Relaxed structures: GaBNSb

Shear strain was applied to GaBNSb between [11-20] and [1-100]. The strain is the decrease of the right angle between them, in hundredths of a radian. Indices refer to the conventional cell of the ordered crystal (P3m1). Only the atoms relaxed in the strained cells.

GaBNSb (P3m1), +1.8% shear strain between [11-20] and [1-100], relaxed in PBEsol (VASP):
4
Lattice="1.75 3.0001 0 1.6963 -2.9691 0 0 0 -5.8334" pbc="T T T"
B 1.718 -0.979 -5.413
N 1.722 -0.979 -3.858
Ga 0.004 0.001 -3.258
Sb 3.432 0.03 -0.597

GaBNSb (P3m1), +3.6% shear strain between [11-20] and [1-100], relaxed in PBEsol (VASP):
4
Lattice="1.7769 3.0156 0 1.6695 -2.9536 0 0 0 -5.8334" pbc="T T T"
B 1.713 -0.964 -5.412
N 1.721 -0.964 -3.858
Ga 0.007 0.001 -3.258
Sb 3.416 0.061 -0.597

GaBNSb (P3m1), +5.4% shear strain between [11-20] and [1-100], relaxed in PBEsol (VASP):
4
Lattice="1.8038 3.0311 0 1.6426 -2.9381 0 0 0 -5.8334" pbc="T T T"
B 1.71 -0.948 -5.41
N 1.719 -0.948 -3.859
Ga 0.008 0.003 -3.259
Sb 3.402 0.09 -0.597
